Relaxed structures from a DFT study of interstitial Zn in GaN (P63mc)

They can include metastable forms and reference structures, such as a clean host or a free molecule. Learned potentials proposed many of the starting structures, and made any amorphous part.

A periodic cell (Ga36N36Zn, charge +2), relaxed in DD-RSH-CAM:
73
Lattice="9.5516 0 0 4.7758 8.2719 0 0 0 10.3689" pbc="T T T"
Ga 3.195 1.843 0.002
Ga 6.37 1.843 0.003
Ga 4.783 4.591 0.003
Zn 4.776 8.27 1.121
N 9.553 1.814 1.941
N 7.958 4.591 1.944
N 11.148 4.592 1.944
N 6.35 7.361 1.94
N 9.553 7.352 1.944
N 12.757 7.361 1.943
N 3.204 1.846 1.954
N 6.35 1.847 1.955
N 4.778 4.569 1.954
Ga 4.777 0.918 2.603
Ga 3.186 3.673 2.603
Ga 6.369 3.674 2.604
Ga 9.553 3.692 2.589
Ga 7.976 6.423 2.589
Ga 11.132 6.423 2.589
Ga 1.698 0.977 2.704
Ga 7.856 0.978 2.706
Ga 4.778 6.309 2.705
N 4.783 0.927 4.547
N 3.196 3.676 4.547
N 6.37 3.675 4.548
N 9.559 3.671 4.528
N 7.96 6.44 4.528
N 11.158 6.44 4.528
N 1.607 0.926 4.6
N 7.958 0.926 4.601
N 4.783 6.425 4.601
Ga 3.21 1.851 5.218
Ga 6.355 1.851 5.22
Ga 9.558 1.852 5.207
Ga 4.782 4.574 5.22
Ga 7.962 4.595 5.163
Ga 11.155 4.595 5.163
Ga 6.384 7.349 5.207
Ga 12.733 7.349 5.208
Ga 9.558 7.361 5.163
N 7.952 4.588 7.108
N 11.155 4.587 7.108
N 9.553 7.361 7.108
N 3.189 1.837 7.16
N 6.367 1.837 7.162
N 9.554 1.841 7.158
N 4.778 4.59 7.162
N 6.375 7.348 7.158
N 12.733 7.348 7.16
Ga 9.554 3.704 7.715
Ga 7.987 6.417 7.715
Ga 11.12 6.417 7.714
Ga 1.599 0.92 7.758
Ga 4.778 0.915 7.781
Ga 7.959 0.92 7.759
Ga 3.184 3.675 7.781
Ga 6.372 3.676 7.781
Ga 4.779 6.427 7.759
N 1.579 0.91 9.746
N 4.784 0.92 9.738
N 3.19 3.679 9.738
N 6.376 3.679 9.738
N 9.558 3.761 9.674
N 8.037 6.393 9.674
N 11.079 6.394 9.673
N 4.783 6.46 9.75
N 7.988 0.909 9.75
Ga 9.56 1.998 10.215
Ga 6.512 7.277 10.215
Ga 12.604 7.274 10.212
Ga 7.957 4.592 10.365
Ga 11.159 4.592 10.364
Ga 9.558 7.365 10.365

A periodic cell (Ga36N36Zn), relaxed in DD-RSH-CAM:
73
Lattice="9.5516 0 0 4.7758 8.2719 0 0 0 10.3689" pbc="T T T"
Ga 3.191 1.783 0.023
Ga 9.513 1.784 0.023
Ga 4.838 4.63 0.045
Ga 7.87 4.626 0.042
Ga 6.351 7.35 0.004
Ga 9.526 7.368 0.014
Ga 12.732 7.37 0.017
N 3.169 1.777 1.941
N 6.348 1.837 1.943
N 9.524 1.778 1.942
N 4.814 4.629 1.949
N 7.88 4.627 1.947
N 11.121 4.58 1.863
N 6.347 7.347 1.947
N 9.51 7.35 1.952
N 12.735 7.351 1.956
Ga 3.204 3.661 2.406
Ga 9.49 3.661 2.411
Ga 11.123 6.422 2.488
Ga 1.571 0.903 2.58
Ga 4.767 0.904 2.591
Ga 7.928 0.905 2.595
Ga 6.347 3.668 2.621
Ga 4.765 6.439 2.604
Ga 7.93 6.438 2.603
N 3.298 3.644 4.309
N 9.408 3.648 4.313
N 1.576 0.912 4.53
N 4.78 0.887 4.543
N 7.926 0.889 4.546
N 11.127 6.434 4.452
N 6.351 3.669 4.568
N 4.764 6.434 4.555
N 7.938 6.434 4.555
Ga 11.128 4.541 4.767
Ga 3.2 1.855 5.074
Ga 9.506 1.858 5.082
Ga 4.743 4.582 5.142
Ga 7.957 4.583 5.141
Ga 6.352 1.83 5.173
Ga 9.552 7.319 5.165
Ga 12.703 7.32 5.165
Ga 6.351 7.357 5.172
Zn 11.147 3.207 6.568
N 6.349 1.829 7.127
N 3.158 1.878 7.146
N 9.543 1.878 7.141
N 4.767 4.602 7.123
N 7.931 4.605 7.121
N 6.35 7.347 7.126
N 9.548 7.331 7.126
N 12.701 7.333 7.124
Ga 6.351 3.671 7.747
Ga 1.573 0.861 7.813
Ga 4.766 0.898 7.758
Ga 7.932 0.9 7.759
Ga 4.754 6.441 7.761
Ga 7.945 6.441 7.765
Ga 11.126 6.439 7.856
Ga 3.366 3.707 8.046
Ga 9.341 3.705 8.03
N 11.128 4.543 8.023
N 1.576 0.917 9.733
N 4.764 0.912 9.702
N 7.938 0.912 9.704
N 6.352 3.671 9.692
N 4.763 6.442 9.71
N 7.941 6.442 9.715
N 11.131 6.531 9.809
N 3.289 3.632 9.925
N 9.417 3.63 9.914
Ga 11.126 4.602 10.193
Ga 6.351 1.839 10.353

A periodic cell (Ga36N36Zn, charge +1, net moment 1 μB), relaxed in DD-RSH-CAM:
73
Lattice="9.5516 0 0 4.7758 8.2719 0 0 0 10.3689" pbc="T T T"
Zn 0.003 0.003 1.157
N 7.961 4.593 1.945
N 11.147 4.594 1.945
N 9.555 7.351 1.945
N 3.208 1.849 1.952
N 6.35 1.849 1.952
N 9.555 1.829 1.962
N 4.779 4.569 1.952
N 6.362 7.357 1.959
N 12.749 7.357 1.961
Ga 4.778 0.914 2.597
Ga 3.185 3.676 2.598
Ga 6.372 3.676 2.599
Ga 9.555 3.694 2.595
Ga 7.979 6.423 2.594
Ga 11.132 6.423 2.595
Ga 1.702 0.979 2.707
Ga 7.855 0.979 2.708
Ga 4.779 6.309 2.707
N 4.782 0.923 4.542
N 3.193 3.676 4.543
N 6.371 3.676 4.544
N 9.558 3.677 4.537
N 7.965 6.436 4.536
N 11.151 6.436 4.537
N 1.609 0.927 4.604
N 7.954 0.927 4.605
N 4.782 6.421 4.604
Ga 3.213 1.852 5.214
Ga 6.351 1.852 5.216
Ga 9.558 1.853 5.202
Ga 4.782 4.57 5.215
Ga 7.962 4.595 5.171
Ga 11.154 4.595 5.17
Ga 6.386 7.347 5.201
Ga 12.73 7.347 5.202
Ga 9.558 7.359 5.171
N 9.554 1.843 7.148
N 7.952 4.588 7.115
N 11.155 4.588 7.115
N 6.375 7.348 7.148
N 12.733 7.348 7.149
N 9.553 7.362 7.116
N 3.196 1.841 7.151
N 6.361 1.841 7.154
N 4.778 4.581 7.151
Ga 1.603 0.922 7.749
Ga 7.954 0.922 7.75
Ga 9.554 3.698 7.722
Ga 4.778 6.42 7.747
Ga 7.982 6.42 7.723
Ga 11.125 6.42 7.722
Ga 4.778 0.916 7.784
Ga 3.185 3.674 7.783
Ga 6.371 3.674 7.784
N 1.595 0.921 9.721
N 4.782 0.92 9.738
N 7.968 0.92 9.723
N 3.189 3.678 9.737
N 6.375 3.678 9.739
N 9.557 3.753 9.678
N 4.781 6.432 9.718
N 8.027 6.399 9.679
N 11.087 6.399 9.679
Ga 9.559 1.978 10.218
Ga 6.489 7.286 10.218
Ga 12.625 7.284 10.216
Ga 3.194 1.842 10.365
Ga 6.37 1.841 10.366
Ga 4.781 4.59 10.366
Ga 7.957 4.593 10.365
Ga 11.159 4.592 10.365
Ga 9.558 7.364 10.365
